Computed properties of Y2CoMnO6 (R-3)

Y2CoMnO6 was built from La2CoCrO6 (R-3) by replacing La by Y, then replacing Cr by Mn.

Method
The geometry is from PBEsol (our DFT code, 420 eV cutoff) under symmetry constraints. Single-point runs followed with the hybrid HSE06 (our DFT code).

Computing times, on virtual CPUs of a shared Intel Xeon server
Method | k-points | One run
PBEsol (our DFT code) | 7×7×7 | 94 s on 1 CPU
r2SCAN-L (VASP) | 7×7×7 | not given
r2SCAN (Quantum ESPRESSO) | 7×7×7 | not given
HSE06 (our DFT code) | 7×7×7 | 98 s on 8 CPUs
HSEsol (our DFT code) | 4×4×4 | 2.1 min on 2 CPUs
One run is the wall time to compute the 10-atom cell from scratch, at fixed geometry with those k-points, plus any analysis of its bands, orbitals and charges, which differs between methods.

A machine-learned potential finds that this structure, once disturbed, distorts and gains at least 18 meV per atom. PBEsol: This metal's shear constants change too much with the k-mesh or smearing to give. The formation energy's elemental references include antiferromagnetic fcc Mn. HSE06 tends to make a metal's bands too wide and its moments too large, so a GGA is often nearer to measurement. Bulk Y2CoMnO6 was computed with parallel spins. At its relaxed geometry under PBEsol, one antiparallel start ends about 25 meV per magnetic atom higher, and no other order was tried. A review of the runs doubts the band gap and spin moment per atom from r2SCAN (Quantum ESPRESSO), as the run may have ended in a false, metastable or unconverged electronic or spin state.

Properties
Formation energy (eV/atom): PBEsol gives −2.522
Spin moment per atom (μB): PBEsol gives 0.40, HSE06 gives 0.40
Volume per atom (Å³): PBEsol gives 10.29
Bulk modulus (GPa): PBEsol gives 209

It has no band gap in PBEsol, and the states at the Fermi level are mainly Co d and Mn d. It has none in HSE06 either. r2SCAN in the program Quantum ESPRESSO disagrees on the spin moment per atom, giving 0.00 μB. PBEsol+DMFT in the program w2dynamics has no result, as its self-consistent loop didn't settle.

Experiment
A sample of this composition has been made, with a cell that fits P21/c (Blasco et al., 2016).

Stability
At 0 K, PBEsol finds no imaginary vibration at the zone centre, though the machine-learned potential PET-OMat-S finds it unstable, with imaginary vibration at the zone centre (down to 69i cm⁻¹).

Structure
{"space_group": "R-3 (No. 148, hexagonal axes)", "abc_angstrom": [5.362, 5.362, 12.399], "angles": [90, 90, 120], "sites": [["O", "18f", 0.0814, 0.3349, 0.0832], ["Mn", "3b", 0, 0, 0.5], ["Co", "3a", 0, 0, 0], ["Y", "6c", 0, 0, 0.2475]]}